Relaxed structures: PbSnSe2

In PbSnSe2, every Se atom was replaced by S or Te. Each began in the structure of PbSnSe2, and the atoms and the lattice relaxed within its symmetry.

PbSnSe2 (Pmmn), relaxed in r2SCAN:
{"group": "Pmmn", "origin": 2, "cell": {"a": 4.306, "b": 6.12, "c": 8.625}, "sites": [["Pb", "2a", 0.25, 0.25, 0.1256], ["Se", "2b", 0.25, 0.75, 0.1305], ["Se", "2b", 0.25, 0.75, 0.6181], ["Sn", "2a", 0.25, 0.25, 0.6232]]}

PbSnSe2 (Pmmn), relaxed in PBEsol:
{"group": "Pmmn", "origin": 2, "cell": {"a": 4.244, "b": 6.037, "c": 8.506}, "sites": [["Pb", "2a", 0.25, 0.25, 0.1252], ["Se", "2b", 0.25, 0.75, 0.132], ["Se", "2b", 0.25, 0.75, 0.6188], ["Sn", "2a", 0.25, 0.25, 0.6237]]}

PbSnSe2 (Pmmn), relaxed in r2SCAN+rVV10+SOC:
{"group": "Pmmn", "origin": 2, "cell": {"a": 4.262, "b": 6.062, "c": 8.552}, "sites": [["Pb", "2a", 0.25, 0.25, 0.1248], ["Se", "2b", 0.25, 0.75, 0.133], ["Se", "2b", 0.25, 0.75, 0.6181], ["Sn", "2a", 0.25, 0.25, 0.6237]]}

PbSnS2 (Pmmn), relaxed in r2SCAN (doubtful):
{"group": "Pmmn", "origin": 2, "cell": {"a": 4.14, "b": 5.916, "c": 8.596}, "sites": [["Pb", "2a", 0.25, 0.25, 0.1163], ["S", "2b", 0.25, 0.75, 0.1054], ["S", "2b", 0.25, 0.75, 0.5938], ["Sn", "2a", 0.25, 0.25, 0.6136]]}

PbSnTe2 (Pmmn), relaxed in r2SCAN:
{"group": "Pmmn", "origin": 2, "cell": {"a": 4.557, "b": 6.466, "c": 9.13}, "sites": [["Pb", "2a", 0.25, 0.25, 0.1237], ["Sn", "2a", 0.25, 0.25, 0.6219], ["Te", "2b", 0.25, 0.75, 0.1312], ["Te", "2b", 0.25, 0.75, 0.6193]]}

PbSnTe2 (Pmmn), relaxed in PBEsol:
{"group": "Pmmn", "origin": 2, "cell": {"a": 4.495, "b": 6.381, "c": 9.007}, "sites": [["Pb", "2a", 0.25, 0.25, 0.1242], ["Sn", "2a", 0.25, 0.25, 0.6229], ["Te", "2b", 0.25, 0.75, 0.1317], ["Te", "2b", 0.25, 0.75, 0.6198]]}

PbSnTe2 (Pmmn), relaxed in r2SCAN+rVV10+SOC:
{"group": "Pmmn", "origin": 2, "cell": {"a": 4.515, "b": 6.404, "c": 9.055}, "sites": [["Pb", "2a", 0.25, 0.25, 0.1238], ["Sn", "2a", 0.25, 0.25, 0.6232], ["Te", "2b", 0.25, 0.75, 0.1323], ["Te", "2b", 0.25, 0.75, 0.619]]}

PbSnS2 (Pmmn), held on the lattice of PbSnSe2, relaxed in r2SCAN:
{"group": "Pmmn", "origin": 2, "cell": {"a": 4.306, "b": 6.12, "c": 8.626}, "sites": [["Pb", "2a", 0.25, 0.25, 0.11], ["S", "2b", 0.25, 0.75, 0.0993], ["S", "2b", 0.25, 0.75, 0.5888], ["Sn", "2a", 0.25, 0.25, 0.6072]]}

PbSnS2 (Pmmn), held on the lattice of PbSnSe2, relaxed in PBEsol:
{"group": "Pmmn", "origin": 2, "cell": {"a": 4.245, "b": 6.038, "c": 8.506}, "sites": [["Pb", "2a", 0.25, 0.25, 0.1127], ["S", "2b", 0.25, 0.75, 0.1104], ["S", "2b", 0.25, 0.75, 0.5989], ["Sn", "2a", 0.25, 0.25, 0.6106]]}
